Relaxed structures: C2H12N12O4

Hydrostatic pressure was applied to C2H12N12O4. The atoms and the lattice relaxed at each pressure.

C2H12N12O4 (C2/c), relaxed in HSE06+D3 (VASP):
{"group": "C2/c", "cell": {"a": 20.381, "b": 4.304, "c": 14.959, "beta": 124.33}, "sites": [["C", "8f", 0.1791, 0.008, 0.8984], ["H", "8f", 0.0125, 0.4676, 0.6706], ["H", "8f", 0.0391, 0.1582, 0.8724], ["H", "8f", 0.0536, 0.1786, 0.5933], ["H", "8f", 0.0932, 0.4643, 0.016], ["H", "8f", 0.1408, 0.4603, 0.1549], ["H", "8f", 0.1859, 0.3769, 0.6013], ["N", "8f", 0.089, 0.2744, 0.2758], ["N", "8f", 0.1032, 0.0727, 0.351], ["N", "8f", 0.1306, 0.4165, 0.5881], ["N", "8f", 0.1537, 0.315, 0.2779], ["N", "8f", 0.2115, 0.1413, 0.3539], ["N", "8f", 0.2144, 0.2223, 0.9818], ["O", "8f", 0.0129, 0.3173, 0.8895], ["O", "8f", 0.0969, 0.1282, 0.583]]}

C2H12N12O4 (C2/c), relaxed in rVV10 (our DFT code):
{"group": "C2/c", "cell": {"a": 20.59, "b": 4.252, "c": 15.102, "beta": 124.09}, "sites": [["C", "8f", 0.1792, 0.0036, 0.3996], ["H", "8f", 0.0125, 0.4653, 0.1702], ["H", "8f", 0.0397, 0.1523, 0.3747], ["H", "8f", 0.0548, 0.168, 0.0937], ["H", "8f", 0.0931, 0.4669, 0.5153], ["H", "8f", 0.141, 0.4609, 0.6545], ["H", "8f", 0.1866, 0.374, 0.1006], ["N", "8f", 0.0883, 0.2833, 0.7768], ["N", "8f", 0.1032, 0.0777, 0.8527], ["N", "8f", 0.1314, 0.4146, 0.0877], ["N", "8f", 0.1535, 0.3265, 0.7783], ["N", "8f", 0.2114, 0.1492, 0.8545], ["N", "8f", 0.2142, 0.2215, 0.4824], ["O", "8f", 0.0128, 0.3155, 0.3912], ["O", "8f", 0.0984, 0.1134, 0.084]]}

C2H12N12O4 (C2/c), relaxed in r2SCAN+D3(BJ) (our DFT code):
{"group": "C2/c", "cell": {"a": 20.392, "b": 4.239, "c": 14.971, "beta": 124.1}, "sites": [["C", "8f", 0.1791, 0.0042, 0.3999], ["H", "8f", 0.0128, 0.4653, 0.1706], ["H", "8f", 0.039, 0.1551, 0.3747], ["H", "8f", 0.0551, 0.1685, 0.0941], ["H", "8f", 0.0929, 0.468, 0.5159], ["H", "8f", 0.1406, 0.4628, 0.6547], ["H", "8f", 0.1863, 0.3751, 0.1007], ["N", "8f", 0.0883, 0.2825, 0.7778], ["N", "8f", 0.103, 0.077, 0.8531], ["N", "8f", 0.131, 0.4134, 0.088], ["N", "8f", 0.1533, 0.3258, 0.7791], ["N", "8f", 0.2111, 0.1489, 0.8548], ["N", "8f", 0.2142, 0.2224, 0.4824], ["O", "8f", 0.0119, 0.317, 0.3906], ["O", "8f", 0.0986, 0.1158, 0.0841]]}

C2H12N12O4 (C2/c), relaxed in r2SCAN+D4 (our DFT code):
{"group": "C2/c", "cell": {"a": 20.383, "b": 4.255, "c": 14.941, "beta": 124.0}, "sites": [["C", "8f", 0.1791, 0.0057, 0.8998], ["H", "8f", 0.0128, 0.4684, 0.6705], ["H", "8f", 0.0389, 0.159, 0.8742], ["H", "8f", 0.0551, 0.1695, 0.5944], ["H", "8f", 0.0929, 0.469, 0.0161], ["H", "8f", 0.1408, 0.4637, 0.155], ["H", "8f", 0.1862, 0.3746, 0.6006], ["N", "8f", 0.0884, 0.2793, 0.2777], ["N", "8f", 0.1029, 0.0733, 0.3527], ["N", "8f", 0.1311, 0.4129, 0.5882], ["N", "8f", 0.1535, 0.325, 0.2796], ["N", "8f", 0.2113, 0.1493, 0.3553], ["N", "8f", 0.2142, 0.2238, 0.9821], ["O", "8f", 0.0119, 0.3196, 0.8904], ["O", "8f", 0.0986, 0.1165, 0.5845]]}

C2H12N12O4 (C2/c), at 1 GPa, relaxed in HSE06+D3 (VASP):
{"group": "C2/c", "cell": {"a": 20.209, "b": 4.207, "c": 14.782, "beta": 123.72}, "sites": [["C", "8f", 0.1788, 0.0041, 0.8988], ["H", "8f", 0.0135, 0.4658, 0.6709], ["H", "8f", 0.0395, 0.1527, 0.8742], ["H", "8f", 0.0533, 0.1649, 0.5922], ["H", "8f", 0.0929, 0.4698, 0.0147], ["H", "8f", 0.1409, 0.4682, 0.1544], ["H", "8f", 0.1861, 0.3682, 0.5993], ["N", "8f", 0.0886, 0.2837, 0.2762], ["N", "8f", 0.1027, 0.0768, 0.3517], ["N", "8f", 0.1306, 0.4073, 0.5866], ["N", "8f", 0.1535, 0.3269, 0.2775], ["N", "8f", 0.2113, 0.1494, 0.3534], ["N", "8f", 0.2143, 0.2232, 0.9822], ["O", "8f", 0.0122, 0.3155, 0.8905], ["O", "8f", 0.0971, 0.1117, 0.5819]]}

C2H12N12O4 (C2/c), at 1 GPa, relaxed in rVV10 (our DFT code):
{"group": "C2/c", "cell": {"a": 20.417, "b": 4.163, "c": 14.885, "beta": 123.25}, "sites": [["C", "8f", 0.1791, 0.0006, 0.9], ["H", "8f", 0.0132, 0.4668, 0.6705], ["H", "8f", 0.0401, 0.1509, 0.8756], ["H", "8f", 0.0539, 0.1549, 0.5923], ["H", "8f", 0.0926, 0.4734, 0.0137], ["H", "8f", 0.1407, 0.4704, 0.1536], ["H", "8f", 0.1862, 0.3625, 0.598], ["N", "8f", 0.0882, 0.2893, 0.277], ["N", "8f", 0.103, 0.0795, 0.3535], ["N", "8f", 0.1309, 0.404, 0.5858], ["N", "8f", 0.1536, 0.3371, 0.2779], ["N", "8f", 0.2114, 0.158, 0.3542], ["N", "8f", 0.2142, 0.2226, 0.9829], ["O", "8f", 0.0124, 0.3164, 0.8919], ["O", "8f", 0.0979, 0.0968, 0.5823]]}

C2H12N12O4 (C2/c), at 1 GPa, relaxed in r2SCAN+D3(BJ) (our DFT code):
{"group": "C2/c", "cell": {"a": 20.209, "b": 4.157, "c": 14.724, "beta": 123.25}, "sites": [["C", "8f", 0.1789, 0.0006, 0.4004], ["H", "8f", 0.0138, 0.465, 0.1714], ["H", "8f", 0.0394, 0.1529, 0.3757], ["H", "8f", 0.0542, 0.1552, 0.0928], ["H", "8f", 0.0924, 0.4766, 0.5137], ["H", "8f", 0.1402, 0.4722, 0.6534], ["H", "8f", 0.1859, 0.363, 0.098], ["N", "8f", 0.0882, 0.2899, 0.7783], ["N", "8f", 0.1028, 0.08, 0.8543], ["N", "8f", 0.1306, 0.4018, 0.0858], ["N", "8f", 0.1532, 0.3371, 0.7788], ["N", "8f", 0.2111, 0.1579, 0.8544], ["N", "8f", 0.2142, 0.2232, 0.483], ["O", "8f", 0.0114, 0.3171, 0.3913], ["O", "8f", 0.0982, 0.0988, 0.0828]]}

C2H12N12O4 (C2/c), at 1 GPa, relaxed in r2SCAN+D4 (our DFT code):
{"group": "C2/c", "cell": {"a": 20.223, "b": 4.162, "c": 14.756, "beta": 123.42}, "sites": [["C", "8f", 0.1789, 0.0006, 0.9003], ["H", "8f", 0.0138, 0.4647, 0.6715], ["H", "8f", 0.0393, 0.1522, 0.8754], ["H", "8f", 0.0544, 0.1578, 0.5932], ["H", "8f", 0.0925, 0.4759, 0.0136], ["H", "8f", 0.1405, 0.4699, 0.1534], ["H", "8f", 0.1861, 0.3648, 0.5984], ["N", "8f", 0.0882, 0.2897, 0.2782], ["N", "8f", 0.1028, 0.0807, 0.3542], ["N", "8f", 0.1307, 0.4036, 0.586], ["N", "8f", 0.1531, 0.3356, 0.2787], ["N", "8f", 0.211, 0.1563, 0.3542], ["N", "8f", 0.2143, 0.2227, 0.9831], ["O", "8f", 0.0115, 0.3165, 0.891], ["O", "8f", 0.0984, 0.1012, 0.5833]]}

C2H12N12O4 (C2/c), at 2 GPa, relaxed in HSE06+D3 (VASP):
{"group": "C2/c", "cell": {"a": 20.08, "b": 4.127, "c": 14.67, "beta": 123.21}, "sites": [["C", "8f", 0.1787, 0.0012, 0.8989], ["H", "8f", 0.0141, 0.4647, 0.6716], ["H", "8f", 0.0399, 0.1483, 0.8746], ["H", "8f", 0.0523, 0.1581, 0.5915], ["H", "8f", 0.0922, 0.4744, 0.0125], ["H", "8f", 0.14, 0.4692, 0.1522], ["H", "8f", 0.1857, 0.3617, 0.5976], ["N", "8f", 0.0885, 0.2898, 0.2762], ["N", "8f", 0.1026, 0.0818, 0.3526], ["N", "8f", 0.1299, 0.4018, 0.5847], ["N", "8f", 0.1534, 0.3329, 0.2765], ["N", "8f", 0.2111, 0.1534, 0.3525], ["N", "8f", 0.2144, 0.2225, 0.9829], ["O", "8f", 0.0122, 0.3142, 0.8908], ["O", "8f", 0.0967, 0.1017, 0.5816]]}

C2H12N12O4 (C2/c), at 2 GPa, relaxed in rVV10 (our DFT code):
{"group": "C2/c", "cell": {"a": 20.286, "b": 4.09, "c": 14.749, "beta": 122.89}, "sites": [["C", "8f", 0.1789, 0.0046, 0.4008], ["H", "8f", 0.0141, 0.459, 0.6718], ["H", "8f", 0.0403, 0.1413, 0.8779], ["H", "8f", 0.0542, 0.1458, 0.5923], ["H", "8f", 0.0924, 0.4794, 0.0118], ["H", "8f", 0.1405, 0.471, 0.1521], ["H", "8f", 0.1867, 0.3585, 0.5971], ["N", "8f", 0.0881, 0.3019, 0.2786], ["N", "8f", 0.1031, 0.0902, 0.356], ["N", "8f", 0.1312, 0.3986, 0.5845], ["N", "8f", 0.1531, 0.3459, 0.2773], ["N", "8f", 0.2108, 0.1618, 0.3529], ["N", "8f", 0.2143, 0.2203, 0.9841], ["O", "8f", 0.0117, 0.3118, 0.8925], ["O", "8f", 0.099, 0.0858, 0.5832]]}

C2H12N12O4 (C2/c), at 2 GPa, relaxed in r2SCAN+D3(BJ) (our DFT code):
{"group": "C2/c", "cell": {"a": 20.069, "b": 4.089, "c": 14.551, "beta": 122.73}, "sites": [["C", "8f", 0.1787, 0.0035, 0.401], ["H", "8f", 0.0146, 0.4603, 0.6725], ["H", "8f", 0.0397, 0.1466, 0.8777], ["H", "8f", 0.0544, 0.1447, 0.5926], ["H", "8f", 0.092, 0.4831, 0.0119], ["H", "8f", 0.1399, 0.4762, 0.1523], ["H", "8f", 0.1861, 0.3573, 0.5966], ["N", "8f", 0.0881, 0.2999, 0.2795], ["N", "8f", 0.1028, 0.0872, 0.3563], ["N", "8f", 0.1306, 0.3948, 0.5844], ["N", "8f", 0.1529, 0.3461, 0.2783], ["N", "8f", 0.2107, 0.163, 0.3534], ["N", "8f", 0.2143, 0.2227, 0.9839], ["O", "8f", 0.0108, 0.3146, 0.8919], ["O", "8f", 0.0989, 0.0864, 0.583]]}

C2H12N12O4 (C2/c), at 2 GPa, relaxed in r2SCAN+D4 (our DFT code):
{"group": "C2/c", "cell": {"a": 20.082, "b": 4.093, "c": 14.591, "beta": 122.96}, "sites": [["C", "8f", 0.1787, 0.0041, 0.4012], ["H", "8f", 0.0146, 0.458, 0.6725], ["H", "8f", 0.0396, 0.1441, 0.8779], ["H", "8f", 0.0548, 0.1456, 0.5929], ["H", "8f", 0.092, 0.4805, 0.0124], ["H", "8f", 0.1401, 0.4741, 0.1527], ["H", "8f", 0.1864, 0.361, 0.5972], ["N", "8f", 0.088, 0.3012, 0.2798], ["N", "8f", 0.1028, 0.0893, 0.3566], ["N", "8f", 0.1308, 0.3976, 0.5849], ["N", "8f", 0.1528, 0.3454, 0.2785], ["N", "8f", 0.2106, 0.1618, 0.3535], ["N", "8f", 0.2143, 0.2219, 0.9841], ["O", "8f", 0.0107, 0.3124, 0.8918], ["O", "8f", 0.0993, 0.0887, 0.5832]]}

C2H12N12O4 (C2/c), at 3 GPa, relaxed in HSE06+D3 (VASP):
{"group": "C2/c", "cell": {"a": 19.963, "b": 4.064, "c": 14.549, "beta": 122.77}, "sites": [["C", "8f", 0.1785, 0.0015, 0.8993], ["H", "8f", 0.0146, 0.4626, 0.1719], ["H", "8f", 0.0401, 0.144, 0.3761], ["H", "8f", 0.0524, 0.1499, 0.0911], ["H", "8f", 0.0921, 0.4779, 0.5115], ["H", "8f", 0.1399, 0.472, 0.6515], ["H", "8f", 0.186, 0.3578, 0.0967], ["N", "8f", 0.0882, 0.2963, 0.7768], ["N", "8f", 0.1025, 0.086, 0.8538], ["N", "8f", 0.13, 0.3969, 0.0838], ["N", "8f", 0.1531, 0.3395, 0.776], ["N", "8f", 0.2108, 0.1575, 0.8518], ["N", "8f", 0.2144, 0.2224, 0.4836], ["O", "8f", 0.0117, 0.3128, 0.3915], ["O", "8f", 0.0972, 0.0918, 0.0815]]}

C2H12N12O4 (C2/c), at 3 GPa, relaxed in rVV10 (our DFT code):
{"group": "C2/c", "cell": {"a": 20.157, "b": 4.035, "c": 14.59, "beta": 122.38}, "sites": [["C", "8f", 0.1787, 0.0073, 0.4012], ["H", "8f", 0.0147, 0.4566, 0.6725], ["H", "8f", 0.0405, 0.1378, 0.8792], ["H", "8f", 0.0543, 0.1378, 0.5923], ["H", "8f", 0.0922, 0.4856, 0.0103], ["H", "8f", 0.1404, 0.4743, 0.1512], ["H", "8f", 0.187, 0.3526, 0.5958], ["N", "8f", 0.0879, 0.3087, 0.2793], ["N", "8f", 0.103, 0.0945, 0.3574], ["N", "8f", 0.1312, 0.3923, 0.5834], ["N", "8f", 0.1529, 0.3531, 0.2768], ["N", "8f", 0.2105, 0.1662, 0.3522], ["N", "8f", 0.2144, 0.22, 0.9849], ["O", "8f", 0.0112, 0.3111, 0.8931], ["O", "8f", 0.0996, 0.0755, 0.5837]]}

C2H12N12O4 (C2/c), at 3 GPa, relaxed in r2SCAN+D3(BJ) (our DFT code):
{"group": "C2/c", "cell": {"a": 19.94, "b": 4.032, "c": 14.397, "beta": 122.18}, "sites": [["C", "8f", 0.1786, 0.006, 0.4014], ["H", "8f", 0.0152, 0.4587, 0.673], ["H", "8f", 0.0399, 0.1436, 0.8789], ["H", "8f", 0.0544, 0.1362, 0.5925], ["H", "8f", 0.0916, 0.4888, 0.0104], ["H", "8f", 0.1398, 0.4796, 0.1514], ["H", "8f", 0.1862, 0.3518, 0.5951], ["N", "8f", 0.0879, 0.3059, 0.2801], ["N", "8f", 0.1027, 0.0908, 0.3575], ["N", "8f", 0.1306, 0.3886, 0.5832], ["N", "8f", 0.1527, 0.353, 0.2778], ["N", "8f", 0.2104, 0.1673, 0.3526], ["N", "8f", 0.2143, 0.2225, 0.9846], ["O", "8f", 0.0103, 0.3142, 0.8924], ["O", "8f", 0.0995, 0.0758, 0.5832]]}

C2H12N12O4 (C2/c), at 3 GPa, relaxed in r2SCAN+D4 (our DFT code):
{"group": "C2/c", "cell": {"a": 19.953, "b": 4.036, "c": 14.442, "beta": 122.48}, "sites": [["C", "8f", 0.1785, 0.0071, 0.4016], ["H", "8f", 0.0152, 0.4551, 0.6732], ["H", "8f", 0.0399, 0.14, 0.8793], ["H", "8f", 0.0549, 0.1369, 0.5928], ["H", "8f", 0.0916, 0.486, 0.0109], ["H", "8f", 0.1399, 0.4774, 0.1519], ["H", "8f", 0.1866, 0.356, 0.5959], ["N", "8f", 0.0878, 0.3084, 0.2806], ["N", "8f", 0.1027, 0.0942, 0.358], ["N", "8f", 0.1308, 0.3917, 0.5837], ["N", "8f", 0.1525, 0.3525, 0.278], ["N", "8f", 0.2103, 0.1659, 0.3527], ["N", "8f", 0.2144, 0.2214, 0.9848], ["O", "8f", 0.0101, 0.311, 0.8923], ["O", "8f", 0.1, 0.0783, 0.5835]]}

C2H12N12O4 (C2/c), at 4 GPa, relaxed in HSE06+D3 (VASP):
{"group": "C2/c", "cell": {"a": 19.846, "b": 4.007, "c": 14.424, "beta": 122.23}, "sites": [["C", "8f", 0.1784, 0.0032, 0.3994], ["H", "8f", 0.0152, 0.4625, 0.6724], ["H", "8f", 0.0403, 0.1422, 0.8768], ["H", "8f", 0.0521, 0.1431, 0.5909], ["H", "8f", 0.0917, 0.4832, 0.01], ["H", "8f", 0.1396, 0.4746, 0.1503], ["H", "8f", 0.1859, 0.3518, 0.5952], ["N", "8f", 0.0882, 0.3007, 0.2769], ["N", "8f", 0.1024, 0.0884, 0.3545], ["N", "8f", 0.1299, 0.3911, 0.5824], ["N", "8f", 0.1531, 0.3451, 0.2755], ["N", "8f", 0.2108, 0.1613, 0.3511], ["N", "8f", 0.2144, 0.2226, 0.984], ["O", "8f", 0.0114, 0.3133, 0.8919], ["O", "8f", 0.0974, 0.0822, 0.5816]]}

C2H12N12O4 (C2/c), at 4 GPa, relaxed in rVV10 (our DFT code):
{"group": "C2/c", "cell": {"a": 20.033, "b": 3.984, "c": 14.451, "beta": 121.81}, "sites": [["C", "8f", 0.1786, 0.0087, 0.4013], ["H", "8f", 0.0152, 0.4575, 0.6728], ["H", "8f", 0.0407, 0.1371, 0.88], ["H", "8f", 0.054, 0.1315, 0.592], ["H", "8f", 0.0921, 0.4907, 0.009], ["H", "8f", 0.1403, 0.4772, 0.1502], ["H", "8f", 0.1871, 0.3465, 0.5944], ["N", "8f", 0.0878, 0.3122, 0.2794], ["N", "8f", 0.1028, 0.0959, 0.358], ["N", "8f", 0.1312, 0.3864, 0.5822], ["N", "8f", 0.1528, 0.3585, 0.2763], ["N", "8f", 0.2104, 0.17, 0.3515], ["N", "8f", 0.2144, 0.2202, 0.9854], ["O", "8f", 0.0109, 0.3126, 0.8936], ["O", "8f", 0.0998, 0.0664, 0.5837]]}

C2H12N12O4 (C2/c), at 4 GPa, relaxed in r2SCAN+D3(BJ) (our DFT code):
{"group": "C2/c", "cell": {"a": 19.819, "b": 3.984, "c": 14.264, "beta": 121.73}, "sites": [["C", "8f", 0.1784, 0.0082, 0.4017], ["H", "8f", 0.0157, 0.4565, 0.6735], ["H", "8f", 0.0402, 0.1408, 0.8803], ["H", "8f", 0.0546, 0.1284, 0.5925], ["H", "8f", 0.0914, 0.4941, 0.0093], ["H", "8f", 0.1397, 0.4827, 0.1508], ["H", "8f", 0.1864, 0.3473, 0.594], ["N", "8f", 0.0877, 0.3118, 0.2807], ["N", "8f", 0.1025, 0.0946, 0.3587], ["N", "8f", 0.1306, 0.3832, 0.5823], ["N", "8f", 0.1524, 0.3589, 0.2773], ["N", "8f", 0.2102, 0.1707, 0.3518], ["N", "8f", 0.2143, 0.2222, 0.9852], ["O", "8f", 0.0098, 0.3135, 0.893], ["O", "8f", 0.1002, 0.0664, 0.5836]]}

C2H12N12O4 (C2/c), at 4 GPa, relaxed in r2SCAN+D4 (our DFT code):
{"group": "C2/c", "cell": {"a": 19.833, "b": 3.989, "c": 14.294, "beta": 121.95}, "sites": [["C", "8f", 0.1784, 0.0089, 0.9018], ["H", "8f", 0.0157, 0.4543, 0.1737], ["H", "8f", 0.0401, 0.1386, 0.3804], ["H", "8f", 0.0549, 0.1292, 0.0928], ["H", "8f", 0.0913, 0.492, 0.5096], ["H", "8f", 0.1398, 0.4811, 0.6511], ["H", "8f", 0.1866, 0.3503, 0.0945], ["N", "8f", 0.0876, 0.3132, 0.781], ["N", "8f", 0.1026, 0.0965, 0.8589], ["N", "8f", 0.1307, 0.3855, 0.0827], ["N", "8f", 0.1524, 0.3587, 0.7775], ["N", "8f", 0.2101, 0.17, 0.852], ["N", "8f", 0.2144, 0.2215, 0.4854], ["O", "8f", 0.0097, 0.3115, 0.3928], ["O", "8f", 0.1004, 0.0685, 0.0839]]}
